Relaxed structures: Y3Ni13B2

Biaxial strain was applied to Y3Ni13B2 in the (0001) plane. Positive strain is tensile. Indices refer to the conventional cell of the ordered crystal (P6/mmm). The atoms and the rest of the lattice relaxed, so that the only stress is the imposed one.

Y3Ni13B2 (P6/mmm), spin-polarized, relaxed in PBEsol (VASP):
{"group": "P6/mmm", "cell": {"a": 4.875, "c": 10.782}, "sites": [["B", "2c", "1/3", "2/3", 0], ["Ni", "3g", 0, 0.5, 0.5], ["Ni", "4h", "1/3", "2/3", 0.3194], ["Ni", "6i", 0, 0.5, 0.1347], ["Y", "1a", 0, 0, 0], ["Y", "2e", 0, 0, 0.3282]]}

Y3Ni13B2 (P6/mmm), spin-polarized, relaxed in TPSS (VASP):
{"group": "P6/mmm", "cell": {"a": 4.899, "c": 10.826}, "sites": [["B", "2c", "1/3", "2/3", 0], ["Ni", "3g", 0, 0.5, 0.5], ["Ni", "4h", "1/3", "2/3", 0.3197], ["Ni", "6i", 0, 0.5, 0.1351], ["Y", "1a", 0, 0, 0], ["Y", "2e", 0, 0, 0.3277]]}

Y3Ni13B2 (P6/mmm), +0.5% biaxial strain in the (0001) plane, spin-polarized, relaxed in PBEsol (VASP):
{"group": "P6/mmm", "cell": {"a": 4.899, "c": 10.745}, "sites": [["B", "2c", "1/3", "2/3", 0], ["Ni", "3g", 0, 0.5, 0.5], ["Ni", "4h", "1/3", "2/3", 0.3194], ["Ni", "6i", 0, 0.5, 0.1343], ["Y", "1a", 0, 0, 0], ["Y", "2e", 0, 0, 0.3283]]}

Y3Ni13B2 (P6/mmm), +1% biaxial strain in the (0001) plane, spin-polarized, relaxed in PBEsol (VASP):
{"group": "P6/mmm", "cell": {"a": 4.923, "c": 10.707}, "sites": [["B", "2c", "1/3", "2/3", 0], ["Ni", "3g", 0, 0.5, 0.5], ["Ni", "4h", "1/3", "2/3", 0.3194], ["Ni", "6i", 0, 0.5, 0.1339], ["Y", "1a", 0, 0, 0], ["Y", "2e", 0, 0, 0.3285]]}

Y3Ni13B2 (P6/mmm), +1.5% biaxial strain in the (0001) plane, spin-polarized, relaxed in PBEsol (VASP):
{"group": "P6/mmm", "cell": {"a": 4.948, "c": 10.671}, "sites": [["B", "2c", "1/3", "2/3", 0], ["Ni", "3g", 0, 0.5, 0.5], ["Ni", "4h", "1/3", "2/3", 0.3194], ["Ni", "6i", 0, 0.5, 0.1336], ["Y", "1a", 0, 0, 0], ["Y", "2e", 0, 0, 0.3287]]}

Y3Ni13B2 (P6/mmm), +1.5% biaxial strain in the (0001) plane, spin-polarized, relaxed in TPSS (VASP):
{"group": "P6/mmm", "cell": {"a": 4.973, "c": 10.716}, "sites": [["B", "2c", "1/3", "2/3", 0], ["Ni", "3g", 0, 0.5, 0.5], ["Ni", "4h", "1/3", "2/3", 0.3195], ["Ni", "6i", 0, 0.5, 0.1339], ["Y", "1a", 0, 0, 0], ["Y", "2e", 0, 0, 0.3283]]}

Y3Ni13B2 (P6/mmm), +1.5% biaxial strain in the (0001) plane, other dimensions held, spin-polarized, relaxed in PBEsol (VASP):
{"group": "P6/mmm", "cell": {"a": 4.948, "c": 10.782}, "sites": [["B", "2c", "1/3", "2/3", 0], ["Ni", "3g", 0, 0.5, 0.5], ["Ni", "4h", "1/3", "2/3", 0.3193], ["Ni", "6i", 0, 0.5, 0.1334], ["Y", "1a", 0, 0, 0], ["Y", "2e", 0, 0, 0.3286]]}
